Relaxed structures: Pt17AuAg9

A second Au atom was put on Pt sites at different distances from the first, in Au-doped Pt2Ag. All runs used one cell of 27 atoms, in which the atoms and the lattice relaxed.

Pt17AuAg9 (I4mm), relaxed in r2SCAN:
{"group": "I4mm", "cell": {"a": 8.286, "c": 12.536}, "sites": [["Ag", "2a", 0, 0, 0.6675], ["Ag", "8c", 0.168, 0.168, 0.1658], ["Ag", "8d", 0, 0.333, 0.6667], ["Au", "2a", 0, 0, 0.3299], ["Pt", "2a", 0, 0, 0.9968], ["Pt", "8c", 0.166, 0.166, 0.4964], ["Pt", "8c", 0.167, 0.167, 0.8382], ["Pt", "8d", 0, 0.3331, 0.9968], ["Pt", "8d", 0, 0.3361, 0.3374]]}

Pt17AuAg9 (I4mm), relaxed in PBEsol:
{"group": "I4mm", "cell": {"a": 8.247, "c": 12.355}, "sites": [["Ag", "2a", 0, 0, 0.6673], ["Ag", "8c", 0.1679, 0.1679, 0.1659], ["Ag", "8d", 0, 0.333, 0.6667], ["Au", "2a", 0, 0, 0.3302], ["Pt", "2a", 0, 0, 0.9969], ["Pt", "8c", 0.1662, 0.1662, 0.4968], ["Pt", "8c", 0.167, 0.167, 0.8378], ["Pt", "8d", 0, 0.3332, 0.9971], ["Pt", "8d", 0, 0.3357, 0.3371]]}

Pt16Au2Ag9 (Imm2), close pair, relaxed in r2SCAN:
{"group": "Imm2", "cell": {"a": 8.301, "b": 8.309, "c": 12.537}, "sites": [["Ag", "2a", 0, 0, 0.6666], ["Ag", "4c", 0.1665, 0.5, 0.1658], ["Ag", "4d", 0, 0.3305, 0.6686], ["Ag", "8e", 0.1656, 0.1683, 0.1672], ["Au", "4c", 0.1678, 0.5, 0.503], ["Pt", "2a", 0, 0, 0.3354], ["Pt", "2a", 0, 0, 0.9959], ["Pt", "4c", 0.1664, 0.5, 0.8361], ["Pt", "4d", 0, 0.3327, 0.9943], ["Pt", "4d", 0, 0.3346, 0.3361], ["Pt", "8e", 0.166, 0.1641, 0.4948], ["Pt", "8e", 0.167, 0.1661, 0.8366]]}

Pt16Au2Ag9 (Imm2), close pair, relaxed in PBEsol:
{"group": "Imm2", "cell": {"a": 8.262, "b": 8.268, "c": 12.354}, "sites": [["Ag", "2a", 0, 0, 0.6665], ["Ag", "4c", 0.1665, 0.5, 0.1659], ["Ag", "4d", 0, 0.3307, 0.6684], ["Ag", "8e", 0.1657, 0.1682, 0.1672], ["Au", "4c", 0.1676, 0.5, 0.5028], ["Pt", "2a", 0, 0, 0.3354], ["Pt", "2a", 0, 0, 0.9962], ["Pt", "4c", 0.1665, 0.5, 0.836], ["Pt", "4d", 0, 0.3327, 0.9947], ["Pt", "4d", 0, 0.3343, 0.3358], ["Pt", "8e", 0.1661, 0.1646, 0.4952], ["Pt", "8e", 0.1669, 0.1661, 0.8363]]}

Pt16Au2Ag9 (Cm), middle pair, relaxed in r2SCAN:
{"group": "Cm", "cell": {"a": 11.719, "b": 11.763, "c": 8.585, "beta": 133.04}, "sites": [["Ag", "2a", 0.0011, 0, 0.9998], ["Ag", "2a", 0.1687, 0.5, 0.0041], ["Ag", "2a", 0.3321, 0, 0.9999], ["Ag", "4b", 0.0007, 0.3322, 0.0017], ["Ag", "4b", 0.1664, 0.1663, 0.9994], ["Ag", "4b", 0.3343, 0.3322, 0.0016], ["Au", "2a", 0.1684, 0.5, 0.6715], ["Au", "2a", 0.3364, 0, 0.6715], ["Pt", "2a", 0.0044, 0, 0.34], ["Pt", "2a", 0.169, 0.5, 0.34], ["Pt", "2a", 0.3358, 0, 0.3382], ["Pt", "2a", 0.4943, 0.5, 0.6552], ["Pt", "4b", 0.0027, 0.334, 0.3391], ["Pt", "4b", 0.1603, 0.1684, 0.6563], ["Pt", "4b", 0.1698, 0.166, 0.3391], ["Pt", "4b", 0.3293, 0.3316, 0.6563], ["Pt", "4b", 0.3359, 0.3339, 0.3385], ["Pt", "4b", 0.4956, 0.1697, 0.6578]]}

Pt16Au2Ag9 (Cm), middle pair, relaxed in PBEsol:
{"group": "Cm", "cell": {"a": 11.666, "b": 11.703, "c": 8.5, "beta": 133.34}, "sites": [["Ag", "2a", 0.0011, 0, 0.9999], ["Ag", "2a", 0.1686, 0.5, 0.0038], ["Ag", "2a", 0.3322, 0, 0], ["Ag", "4b", 0.0006, 0.3323, 0.0014], ["Ag", "4b", 0.1663, 0.1663, 0.9993], ["Ag", "4b", 0.3342, 0.3323, 0.0014], ["Au", "2a", 0.1684, 0.5, 0.6712], ["Au", "2a", 0.3362, 0, 0.6713], ["Pt", "2a", 0.004, 0, 0.3396], ["Pt", "2a", 0.169, 0.5, 0.3396], ["Pt", "2a", 0.3356, 0, 0.3378], ["Pt", "2a", 0.4946, 0.5, 0.6559], ["Pt", "4b", 0.0024, 0.3338, 0.3386], ["Pt", "4b", 0.1609, 0.1682, 0.6571], ["Pt", "4b", 0.1695, 0.1662, 0.3386], ["Pt", "4b", 0.3296, 0.3318, 0.6571], ["Pt", "4b", 0.3358, 0.3337, 0.3383], ["Pt", "4b", 0.4959, 0.1691, 0.6585]]}

Pt16Au2Ag9 (C2/m), far pair, relaxed in r2SCAN:
{"group": "C2/m", "cell": {"a": 15.035, "b": 8.303, "c": 8.3, "beta": 123.42}, "sites": [["Ag", "2b", 0, 0.5, 0], ["Ag", "4g", 0, 0.1695, 0], ["Ag", "4i", 0.0005, 0.5, 0.3341], ["Ag", "8j", 0.0009, 0.1684, 0.3355], ["Au", "4i", 0.1628, 0, 0.9957], ["Pt", "4i", 0.1699, 0, 0.6664], ["Pt", "4i", 0.1702, 0, 0.339], ["Pt", "8j", 0.1708, 0.3365, 0.0035], ["Pt", "8j", 0.1709, 0.3327, 0.3372], ["Pt", "8j", 0.1711, 0.3336, 0.6718]]}

Pt16Au2Ag9 (C2/m), far pair, relaxed in PBEsol:
{"group": "C2/m", "cell": {"a": 14.859, "b": 8.265, "c": 8.26, "beta": 123.7}, "sites": [["Ag", "2b", 0, 0.5, 0], ["Ag", "4g", 0, 0.1693, 0], ["Ag", "4i", 0.0004, 0.5, 0.334], ["Ag", "8j", 0.0009, 0.1683, 0.3353], ["Au", "4i", 0.1631, 0, 0.996], ["Pt", "4i", 0.1697, 0, 0.6668], ["Pt", "4i", 0.1701, 0, 0.3386], ["Pt", "8j", 0.1704, 0.3359, 0.0032], ["Pt", "8j", 0.1706, 0.3329, 0.3369], ["Pt", "8j", 0.1707, 0.3334, 0.6713]]}
